Relaxed structures: TiNbPdZn

Films of TiNbPdZn with (110) faces were cut to different thicknesses. Each has the bulk's composition, and bare surfaces. The in-plane lattice was held at the bulk's, and all atoms relaxed.

TiNbPdZn (P4mm), relaxed in PBEsol:
{"group": "P4mm", "cell": {"a": 2.797, "c": 7.885}, "sites": [["Nb", "1b", 0.5, 0.5, 0.2748], ["Pd", "1b", 0.5, 0.5, 0.7595], ["Ti", "1a", 0, 0, 0.9995], ["Zn", "1a", 0, 0, 0.537]]}

TiNbPdZn (P4mm), relaxed in r2SCAN+D3(BJ):
{"group": "P4mm", "cell": {"a": 2.806, "c": 7.866}, "sites": [["Nb", "1b", 0.5, 0.5, 0.2762], ["Pd", "1b", 0.5, 0.5, 0.7583], ["Ti", "1a", 0, 0, 0.9988], ["Zn", "1a", 0, 0, 0.5376]]}

The (110) surface of TiNbPdZn (P4mm), 4.0 Å film, relaxed in r2SCAN:
8
Lattice="7.9128 0 0 0 3.9945 0 0 0 14.9777" pbc="T T F"
Pd 1.727 0 6.489
Ti 0.076 1.997 6.462
Nb 5.901 0 6.62
Zn 3.606 1.997 6.648
Zn 3.606 0 8.33
Nb 5.901 1.997 8.358
Ti 0.076 0 8.516
Pd 1.727 1.997 8.489

The (110) surface of TiNbPdZn (P4mm), 4.0 Å film, relaxed in PBEsol:
8
Lattice="7.885 0 0 0 3.9555 0 0 0 14.9777" pbc="T T F"
Pd 1.734 0 6.509
Ti 0.056 1.978 6.468
Nb 5.876 0 6.625
Zn 3.603 1.978 6.627
Zn 3.603 0 8.351
Nb 5.876 1.978 8.353
Ti 0.056 0 8.509
Pd 1.734 1.978 8.469

The (110) surface of TiNbPdZn (P4mm), 4.0 Å film, relaxed in r2SCAN+D3(BJ):
8
Lattice="7.8665 0 0 0 3.968 0 0 0 14.9777" pbc="T T F"
Pd 1.734 0 6.483
Ti 0.071 1.984 6.459
Nb 5.853 0 6.614
Zn 3.585 1.984 6.628
Zn 3.585 0 8.35
Nb 5.853 1.984 8.364
Ti 0.071 0 8.519
Pd 1.734 1.984 8.494

The (110) surface of TiNbPdZn (P4mm), 5.9 Å film, relaxed in r2SCAN:
12
Lattice="7.9128 0 0 0 3.9945 0 0 0 16.9554" pbc="T T F"
Ti 0.048 1.997 6.445
Pd 1.839 0 6.491
Zn 3.623 1.997 6.549
Nb 5.919 0 6.663
Ti 0.015 0 8.478
Zn 3.606 0 8.478
Pd 1.753 1.997 8.478
Nb 5.696 1.997 8.478
Nb 5.919 0 10.292
Zn 3.623 1.997 10.407
Pd 1.839 0 10.465
Ti 0.048 1.997 10.51

The (110) surface of TiNbPdZn (P4mm), 5.9 Å film, relaxed in PBEsol:
12
Lattice="7.885 0 0 0 3.9555 0 0 0 16.9554" pbc="T T F"
Pd 1.84 0 6.517
Ti 0.034 1.978 6.457
Zn 3.62 1.978 6.542
Nb 5.891 0 6.678
Ti 0.009 0 8.478
Zn 3.6 0 8.478
Pd 1.752 1.978 8.478
Nb 5.677 1.978 8.478
Nb 5.891 0 10.277
Pd 1.84 0 10.439
Zn 3.62 1.978 10.413
Ti 0.034 1.978 10.499

The (110) surface of TiNbPdZn (P4mm), 5.9 Å film, relaxed in r2SCAN+D3(BJ):
12
Lattice="7.8665 0 0 0 3.968 0 0 0 16.9554" pbc="T T F"
Ti 0.047 1.984 6.437
Pd 1.836 0 6.486
Zn 3.607 1.984 6.532
Nb 5.874 0 6.646
Ti 0.008 0 8.478
Zn 3.584 0 8.478
Pd 1.753 1.984 8.478
Nb 5.656 1.984 8.478
Nb 5.874 0 10.31
Zn 3.607 1.984 10.424
Pd 1.836 0 10.47
Ti 0.047 1.984 10.519

The (110) surface of TiNbPdZn (P4mm), 7.9 Å film, relaxed in r2SCAN:
16
Lattice="7.9128 0 0 0 3.9945 0 0 0 18.9332" pbc="T T F"
Pd 1.844 0 6.472
Ti 0.127 1.997 6.492
Zn 3.66 1.997 6.465
Nb 5.906 0 6.641
Zn 3.614 0 8.435
Ti 7.875 0 8.452
Pd 1.859 1.997 8.458
Nb 5.647 1.997 8.473
Pd 1.859 0 10.475
Nb 5.647 0 10.46
Zn 3.614 1.997 10.498
Ti 7.875 1.997 10.481
Nb 5.906 1.997 12.292
Ti 0.127 0 12.441
Zn 3.66 0 12.469
Pd 1.844 1.997 12.461

The (110) surface of TiNbPdZn (P4mm), 7.9 Å film, relaxed in PBEsol:
16
Lattice="7.885 0 0 0 3.9555 0 0 0 18.9332" pbc="T T F"
Pd 1.852 0 6.506
Ti 0.101 1.978 6.509
Zn 3.661 1.978 6.479
Nb 5.881 0 6.678
Zn 3.605 0 8.454
Ti 7.85 0 8.459
Pd 1.84 1.978 8.464
Nb 5.633 1.978 8.487
Nb 5.633 0 10.446
Pd 1.84 0 10.469
Zn 3.605 1.978 10.479
Ti 7.85 1.978 10.474
Nb 5.881 1.978 12.255
Ti 0.101 0 12.424
Pd 1.852 1.978 12.427
Zn 3.661 0 12.454

The (110) surface of TiNbPdZn (P4mm), 7.9 Å film, relaxed in r2SCAN+D3(BJ):
16
Lattice="7.8665 0 0 0 3.968 0 0 0 18.9332" pbc="T T F"
Pd 1.846 0 6.467
Ti 0.124 1.984 6.48
Zn 3.642 1.984 6.455
Nb 5.863 0 6.631
Zn 3.592 0 8.442
Ti 7.828 0 8.449
Pd 1.846 1.984 8.457
Nb 5.611 1.984 8.469
Pd 1.846 0 10.476
Nb 5.611 0 10.464
Zn 3.592 1.984 10.491
Ti 7.828 1.984 10.484
Nb 5.863 1.984 12.302
Ti 0.124 0 12.453
Zn 3.642 0 12.478
Pd 1.846 1.984 12.466
